Relaxed structures: BaIrRhB2

In BaIrRhB2, a fraction x of the Rh atoms was replaced by Co. Every composition used one cell of 10 atoms with 2 of these sites, and the atoms and the lattice relaxed.

BaIrRhB2 (F222), relaxed in r2SCAN (our DFT code):
{"group": "F222", "cell": {"a": 5.543, "b": 5.544, "c": 11.461}, "sites": [["B", "8g", 0, 0, 0.3176], ["Ba", "4a", 0, 0, 0], ["Ir", "4d", 0.25, 0.25, 0.75], ["Rh", "4c", 0.25, 0.25, 0.25]]}

BaIrRhB2 (started in F222), relaxed in PBEsol (our DFT code) (doubtful: it relaxed to a cell whose proportions differ from the given one's by over 8%):
{"group": "I-4m2", "cell": {"a": 3.894, "c": 11.273}, "sites": [["B", "4e", 0, 0, 0.3202], ["Ba", "2a", 0, 0, 0], ["Ir", "2c", 0, 0.5, 0.25], ["Rh", "2d", 0, 0.5, 0.75]]}

BaIrRhB2 (F222), relaxed in optB88-vdW (VASP):
{"group": "F222", "cell": {"a": 5.575, "b": 5.576, "c": 11.351}, "sites": [["B", "8g", 0, 0, 0.3203], ["Ba", "4a", 0, 0, 0], ["Ir", "4d", 0.25, 0.25, 0.75], ["Rh", "4c", 0.25, 0.25, 0.25]]}

BaIrRhB2 (F222), relaxed in BEEF-vdW (VASP):
{"group": "F222", "cell": {"a": 5.588, "b": 5.589, "c": 11.425}, "sites": [["B", "8g", 0, 0, 0.3194], ["Ba", "4a", 0, 0, 0], ["Ir", "4d", 0.25, 0.25, 0.75], ["Rh", "4c", 0.25, 0.25, 0.25]]}

BaIrRhB2 (F222), relaxed in r2SCAN+rVV10 (our DFT code):
{"group": "F222", "cell": {"a": 5.527, "b": 5.528, "c": 11.368}, "sites": [["B", "8g", 0, 0, 0.3189], ["Ba", "4a", 0, 0, 0], ["Ir", "4d", 0.25, 0.25, 0.75], ["Rh", "4c", 0.25, 0.25, 0.25]]}

BaIrRhB2 (started in F222), relaxed in HSE06 (our DFT code):
{"group": "I-4m2", "cell": {"a": 3.92, "c": 11.404}, "sites": [["B", "4e", 0, 0, 0.3149], ["Ba", "2a", 0, 0, 0], ["Ir", "2c", 0, 0.5, 0.25], ["Rh", "2d", 0, 0.5, 0.75]]}

BaIrRhB2 (started in F222), relaxed in HSEsol (our DFT code):
{"group": "I-4m2", "cell": {"a": 3.894, "c": 11.277}, "sites": [["B", "4e", 0, 0, 0.3162], ["Ba", "2a", 0, 0, 0], ["Ir", "2c", 0, 0.5, 0.25], ["Rh", "2d", 0, 0.5, 0.75]]}

BaIrRhB2 (started in F222), relaxed in vdW-DF-cx (SIESTA):
{"group": "I-4m2", "cell": {"a": 3.914, "c": 11.185}, "sites": [["B", "4e", 0, 0, 0.3232], ["Ba", "2a", 0, 0, 0], ["Ir", "2c", 0, 0.5, 0.25], ["Rh", "2d", 0, 0.5, 0.75]]}

Ba2Ir2CoRhB4 (C222), relaxed in optB88-vdW (VASP):
{"group": "C222", "cell": {"a": 5.485, "b": 11.372, "c": 5.484}, "sites": [["B", "8l", 0.2424, 0.4303, 0.2575], ["Ba", "4k", 0.25, 0.25, 0.7494], ["Co", "2c", 0, 0.5, 0.5], ["Ir", "2b", 0, 0.5, 0], ["Ir", "2d", 0, 0, 0.5], ["Rh", "2a", 0, 0, 0]]}

Ba2Ir2CoRhB4 (C222), relaxed in BEEF-vdW (VASP):
{"group": "C222", "cell": {"a": 5.499, "b": 11.433, "c": 5.498}, "sites": [["B", "8l", 0.2428, 0.431, 0.2571], ["Ba", "4k", 0.25, 0.25, 0.7488], ["Co", "2c", 0, 0.5, 0.5], ["Ir", "2b", 0, 0.5, 0], ["Ir", "2d", 0, 0, 0.5], ["Rh", "2a", 0, 0, 0]]}

Ba2Ir2CoRhB4 (C222), relaxed in r2SCAN+rVV10 (our DFT code):
{"group": "C222", "cell": {"a": 5.438, "b": 11.387, "c": 5.437}, "sites": [["B", "8l", 0.2424, 0.4318, 0.2575], ["Ba", "4k", 0.25, 0.25, 0.7496], ["Co", "2c", 0, 0.5, 0.5], ["Ir", "2b", 0, 0.5, 0], ["Ir", "2d", 0, 0, 0.5], ["Rh", "2a", 0, 0, 0]]}

Ba2Ir2CoRhB4 (C222), relaxed in HSE06 (our DFT code):
{"group": "C222", "cell": {"a": 5.469, "b": 11.374, "c": 5.469}, "sites": [["B", "8l", 0.2429, 0.4369, 0.2571], ["Ba", "4k", 0.25, 0.25, 0.7492], ["Co", "2c", 0, 0.5, 0.5], ["Ir", "2b", 0, 0.5, 0], ["Ir", "2d", 0, 0, 0.5], ["Rh", "2a", 0, 0, 0]]}

Ba2Ir2CoRhB4 (C222), relaxed in HSEsol (our DFT code):
{"group": "C222", "cell": {"a": 5.432, "b": 11.25, "c": 5.431}, "sites": [["B", "8l", 0.2426, 0.4356, 0.2574], ["Ba", "4k", 0.25, 0.25, 0.7492], ["Co", "2c", 0, 0.5, 0.5], ["Ir", "2b", 0, 0.5, 0], ["Ir", "2d", 0, 0, 0.5], ["Rh", "2a", 0, 0, 0]]}

Ba2Ir2CoRhB4 (C222), relaxed in vdW-DF-cx (SIESTA):
{"group": "C222", "cell": {"a": 5.441, "b": 11.21, "c": 5.44}, "sites": [["B", "8l", 0.2421, 0.4274, 0.2579], ["Ba", "4k", 0.25, 0.25, 0.7499], ["Co", "2c", 0, 0.5, 0.5], ["Ir", "2b", 0, 0.5, 0], ["Ir", "2d", 0, 0, 0.5], ["Rh", "2a", 0, 0, 0]]}

BaIrCoB2 (I-4m2), relaxed in r2SCAN (our DFT code):
{"group": "I-4m2", "cell": {"a": 3.78, "c": 11.526}, "sites": [["B", "4e", 0, 0, 0.3176], ["Ba", "2a", 0, 0, 0], ["Co", "2d", 0, 0.5, 0.75], ["Ir", "2c", 0, 0.5, 0.25]]}

BaIrCoB2 (started in I-4m2), relaxed in PBEsol (our DFT code) (doubtful: it relaxed to a cell whose proportions differ from the given one's by over 8%):
{"group": "F222", "cell": {"a": 5.307, "b": 5.308, "c": 11.35}, "sites": [["B", "8g", 0, 0, 0.3204], ["Ba", "4a", 0, 0, 0], ["Co", "4d", 0.25, 0.25, 0.75], ["Ir", "4c", 0.25, 0.25, 0.25]]}

BaIrCoB2 (I-4m2), relaxed in BEEF-vdW (VASP):
{"group": "I-4m2", "cell": {"a": 3.81, "c": 11.483}, "sites": [["B", "4e", 0, 0, 0.3198], ["Ba", "2a", 0, 0, 0], ["Co", "2c", 0, 0.5, 0.25], ["Ir", "2d", 0, 0.5, 0.75]]}

BaIrCoB2 (I-4m2), relaxed in r2SCAN+rVV10 (our DFT code):
{"group": "I-4m2", "cell": {"a": 3.768, "c": 11.449}, "sites": [["B", "4e", 0, 0, 0.3188], ["Ba", "2a", 0, 0, 0], ["Co", "2c", 0, 0.5, 0.25], ["Ir", "2d", 0, 0.5, 0.75]]}

BaIrCoB2 (started in I-4m2), relaxed in HSE06 (our DFT code):
{"group": "F222", "cell": {"a": 5.38, "b": 5.38, "c": 11.368}, "sites": [["B", "8g", 0, 0, 0.3126], ["Ba", "4a", 0, 0, 0], ["Co", "4c", 0.25, 0.25, 0.25], ["Ir", "4d", 0.25, 0.25, 0.75]]}

BaIrCoB2 (started in I-4m2), relaxed in HSEsol (our DFT code):
{"group": "F222", "cell": {"a": 5.34, "b": 5.341, "c": 11.251}, "sites": [["B", "8g", 0, 0, 0.3139], ["Ba", "4a", 0, 0, 0], ["Co", "4c", 0.25, 0.25, 0.25], ["Ir", "4d", 0.25, 0.25, 0.75]]}

BaIrCoB2 (started in I-4m2), relaxed in vdW-DF-cx (SIESTA):
{"group": "F222", "cell": {"a": 5.327, "b": 5.328, "c": 11.275}, "sites": [["B", "8g", 0, 0, 0.323], ["Ba", "4a", 0, 0, 0], ["Co", "4d", 0.25, 0.25, 0.75], ["Ir", "4c", 0.25, 0.25, 0.25]]}
